Orthorhombic Ta2PtPd from first principles

Ta2PtPd was derived from Zr2PtPd (Amm2) by replacing Zr by Ta.

How was it computed?
We optimised the atoms and lattice with plane-wave r2SCAN in our DFT code, keeping the symmetry. For comparison we relaxed it with the hybrid HSE06 (our DFT code).

Computing times, on virtual CPUs of a shared AMD EPYC server
Method | k-points | One run
r2SCAN (our DFT code) | 9×12×12 | 97 s on 1 CPU
r2SCAN (VASP) | 9×12×12 | not given
r2SCAN+SOC (our DFT code) | 9×12×12 | 2 min on 2 CPUs
HISS (our DFT code) | 7×10×10 | 1.7 min on 4 CPUs
HSE06 (our DFT code) | 7×10×10 | 87 s on 4 CPUs
PBEsol+DMFT (w2dynamics) | 12×8×12 | not given
One run is the wall time to compute the 4-atom cell from scratch, at fixed geometry with those k-points, plus any analysis of its bands, orbitals and charges, which differs between methods. DMFT's k-points and times are for primitive cells, which can have fewer atoms, and one run covers its bands and all the iterations of its loop.

The cell's proportions changed by 25% as it relaxed. A machine-learned potential finds that this structure, once disturbed, distorts and gains at least 47 meV per atom. The plasma energy is the unscreened one, from the bands' slopes on the Fermi surface, which was sampled on a fine grid of its own, and not on the k-mesh. It is not the plasmon's energy, which is shifted by transitions between bands. Among metals that have been measured, Drude fits to optical data mostly come within 10% of such values for simple and noble metals. They are up to about 40% lower for transition metals and their compounds, and lower still for strongly correlated ones. The mean over directions is a root mean square. Spin-orbit coupling can matter with Pt and Ta: in tests on metals with 5d elements, it lowered the plasma energy by 5% typically and 17% at most. The product ρλ of resistivity and mean free path follows from the Fermi surface alone, which was sampled on a fine grid of its own, and not on the k-mesh. It assumes one mean free path λ for all electrons, and gives neither ρ nor λ by itself. The smaller it is, the less resistivity a thin film's or wire's surfaces add. As a guide to real films it is rough: among metals that have been measured, fits to resistivity against thickness match it for some, and are larger for most, at times tenfold. The mean over directions is a harmonic one. Spin-orbit coupling can matter with Pt and Ta: in tests on W and Pt, it raised ρλ by 10 to 25%. HSE06 tends to make a metal's bands too wide and its moments too large, so a GGA is often nearer to measurement.

What does the calculation predict?
Property | r2SCAN | HSE06
Formation energy (eV/atom) | −0.389 | −0.480
Volume per atom (Å³) | 16.44 | 16.41
Drude plasma energy (mean over directions), in eV | 4.71 | n/a
Resistivity times mean free path, ρλ (mean over directions), in 10⁻¹⁶ Ω m² | 8.9 | n/a

It has no band gap in r2SCAN, and the states at the Fermi level are mainly Ta d. It has none in HISS or HSE06 either. Local-orbital vdW-DF2 in the program SIESTA disagrees on the volume per atom, giving 17.85 Å³. Dynamical mean-field theory (PBEsol+DMFT in w2dynamics; U = 5.1 eV and J = 0.7 eV on Pd d) describes the paramagnet at 600 K. Such results depend on U and J. The paramagnet is a Fermi liquid. It has a mass enhancement of 1.0 and no large unscreened d moment.

What is known of its stability?
At 0 K, HSE06 finds no imaginary vibration at the zone centre, though the machine-learned potential MACE-MPA-0 finds it unstable against strain.

Where are the atoms?
The crystal is orthorhombic (Amm2). Its primitive cell in fractional coordinates:
a, b, c = 4.486, 5.435, 5.435 Å; α, β, γ = 29.74°, 90°, 90°
Ta 0 0.0177 0.0177
Ta 0.5 0.7004 0.7004
Pd 0 0.28 0.28
Pt 0.5 0.4355 0.4355